Relaxed structures: Sn2TiS3Se3

Hydrostatic pressure was applied to Sn2TiS3Se3. The atoms and the lattice relaxed at each pressure.

Sn2TiS3Se3 (P3m1), relaxed in r2SCAN+rVV10 (our DFT code):
{"group": "P3m1", "cell": {"a": 3.667, "c": 18.122}, "sites": [["S", "1b", "1/3", "2/3", 0.4095], ["S", "1b", "1/3", "2/3", 0.749], ["S", "1c", "2/3", "1/3", 0.9151], ["Se", "1b", "1/3", "2/3", 0.0857], ["Se", "1c", "2/3", "1/3", 0.257], ["Se", "1c", "2/3", "1/3", 0.5785], ["Sn", "1a", 0, 0, 0.668], ["Sn", "1a", 0, 0, 0.9962], ["Ti", "1a", 0, 0, 0.3409]]}

Sn2TiS3Se3 (P3m1), relaxed in LDA (GPAW):
{"group": "P3m1", "cell": {"a": 3.618, "c": 17.258}, "sites": [["S", "1b", "1/3", "2/3", 0.4115], ["S", "1b", "1/3", "2/3", 0.7539], ["S", "1c", "2/3", "1/3", 0.9112], ["Se", "1b", "1/3", "2/3", 0.0911], ["Se", "1c", "2/3", "1/3", 0.2525], ["Se", "1c", "2/3", "1/3", 0.5742], ["Sn", "1a", 0, 0, 0.6684], ["Sn", "1a", 0, 0, 0.9967], ["Ti", "1a", 0, 0, 0.3405]]}

Sn2TiS3Se3 (P3m1), at 0.5 GPa, relaxed in r2SCAN+rVV10 (our DFT code):
{"group": "P3m1", "cell": {"a": 3.66, "c": 17.889}, "sites": [["S", "1b", "1/3", "2/3", 0.4105], ["S", "1b", "1/3", "2/3", 0.7503], ["S", "1c", "2/3", "1/3", 0.9139], ["Se", "1b", "1/3", "2/3", 0.0867], ["Se", "1c", "2/3", "1/3", 0.256], ["Se", "1c", "2/3", "1/3", 0.5776], ["Sn", "1a", 0, 0, 0.6682], ["Sn", "1a", 0, 0, 0.996], ["Ti", "1a", 0, 0, 0.3409]]}

Sn2TiS3Se3 (P3m1), at 0.5 GPa, relaxed in rVV10 (our DFT code):
{"group": "P3m1", "cell": {"a": 3.73, "c": 17.68}, "sites": [["S", "1b", "1/3", "2/3", 0.4108], ["S", "1b", "1/3", "2/3", 0.7542], ["S", "1c", "2/3", "1/3", 0.9103], ["Se", "1b", "1/3", "2/3", 0.0891], ["Se", "1c", "2/3", "1/3", 0.2539], ["Se", "1c", "2/3", "1/3", 0.5756], ["Sn", "1a", 0, 0, 0.6695], ["Sn", "1a", 0, 0, 0.9951], ["Ti", "1a", 0, 0, 0.3414]]}

Sn2TiS3Se3 (P3m1), at 0.5 GPa, relaxed in LDA (GPAW):
{"group": "P3m1", "cell": {"a": 3.611, "c": 17.082}, "sites": [["S", "1b", "1/3", "2/3", 0.4124], ["S", "1b", "1/3", "2/3", 0.7551], ["S", "1c", "2/3", "1/3", 0.91], ["Se", "1b", "1/3", "2/3", 0.0917], ["Se", "1c", "2/3", "1/3", 0.2517], ["Se", "1c", "2/3", "1/3", 0.5735], ["Sn", "1a", 0, 0, 0.6687], ["Sn", "1a", 0, 0, 0.9964], ["Ti", "1a", 0, 0, 0.3405]]}

Sn2TiS3Se3 (P3m1), at 1 GPa, relaxed in r2SCAN+rVV10 (our DFT code):
{"group": "P3m1", "cell": {"a": 3.653, "c": 17.701}, "sites": [["S", "1b", "1/3", "2/3", 0.4113], ["S", "1b", "1/3", "2/3", 0.7514], ["S", "1c", "2/3", "1/3", 0.9128], ["Se", "1b", "1/3", "2/3", 0.0875], ["Se", "1c", "2/3", "1/3", 0.2551], ["Se", "1c", "2/3", "1/3", 0.5768], ["Sn", "1a", 0, 0, 0.6684], ["Sn", "1a", 0, 0, 0.9958], ["Ti", "1a", 0, 0, 0.3409]]}

Sn2TiS3Se3 (P3m1), at 1 GPa, relaxed in rVV10 (our DFT code):
{"group": "P3m1", "cell": {"a": 3.722, "c": 17.519}, "sites": [["S", "1b", "1/3", "2/3", 0.4116], ["S", "1b", "1/3", "2/3", 0.7551], ["S", "1c", "2/3", "1/3", 0.9095], ["Se", "1b", "1/3", "2/3", 0.0899], ["Se", "1c", "2/3", "1/3", 0.2531], ["Se", "1c", "2/3", "1/3", 0.5749], ["Sn", "1a", 0, 0, 0.6696], ["Sn", "1a", 0, 0, 0.995], ["Ti", "1a", 0, 0, 0.3414]]}

Sn2TiS3Se3 (P3m1), at 1 GPa, relaxed in LDA (GPAW):
{"group": "P3m1", "cell": {"a": 3.604, "c": 16.919}, "sites": [["S", "1b", "1/3", "2/3", 0.4131], ["S", "1b", "1/3", "2/3", 0.7561], ["S", "1c", "2/3", "1/3", 0.9091], ["Se", "1b", "1/3", "2/3", 0.0927], ["Se", "1c", "2/3", "1/3", 0.2507], ["Se", "1c", "2/3", "1/3", 0.5727], ["Sn", "1a", 0, 0, 0.6688], ["Sn", "1a", 0, 0, 0.9964], ["Ti", "1a", 0, 0, 0.3403]]}

Sn2TiS3Se3 (P3m1), at 2 GPa, relaxed in r2SCAN+rVV10 (our DFT code):
{"group": "P3m1", "cell": {"a": 3.639, "c": 17.405}, "sites": [["S", "1b", "1/3", "2/3", 0.4126], ["S", "1b", "1/3", "2/3", 0.753], ["S", "1c", "2/3", "1/3", 0.9112], ["Se", "1b", "1/3", "2/3", 0.0888], ["Se", "1c", "2/3", "1/3", 0.2537], ["Se", "1c", "2/3", "1/3", 0.5755], ["Sn", "1a", 0, 0, 0.6687], ["Sn", "1a", 0, 0, 0.9956], ["Ti", "1a", 0, 0, 0.3409]]}

Sn2TiS3Se3 (P3m1), at 2 GPa, relaxed in rVV10 (our DFT code):
{"group": "P3m1", "cell": {"a": 3.707, "c": 17.261}, "sites": [["S", "1b", "1/3", "2/3", 0.4128], ["S", "1b", "1/3", "2/3", 0.7565], ["S", "1c", "2/3", "1/3", 0.908], ["Se", "1b", "1/3", "2/3", 0.0911], ["Se", "1c", "2/3", "1/3", 0.2519], ["Se", "1c", "2/3", "1/3", 0.5737], ["Sn", "1a", 0, 0, 0.6698], ["Sn", "1a", 0, 0, 0.9948], ["Ti", "1a", 0, 0, 0.3415]]}

Sn2TiS3Se3 (P3m1), at 2 GPa, relaxed in LDA (GPAW):
{"group": "P3m1", "cell": {"a": 3.593, "c": 16.621}, "sites": [["S", "1b", "1/3", "2/3", 0.4149], ["S", "1b", "1/3", "2/3", 0.7577], ["S", "1c", "2/3", "1/3", 0.9075], ["Se", "1b", "1/3", "2/3", 0.0946], ["Se", "1c", "2/3", "1/3", 0.2493], ["Se", "1c", "2/3", "1/3", 0.5709], ["Sn", "1a", 0, 0, 0.6687], ["Sn", "1a", 0, 0, 0.9964], ["Ti", "1a", 0, 0, 0.34]]}
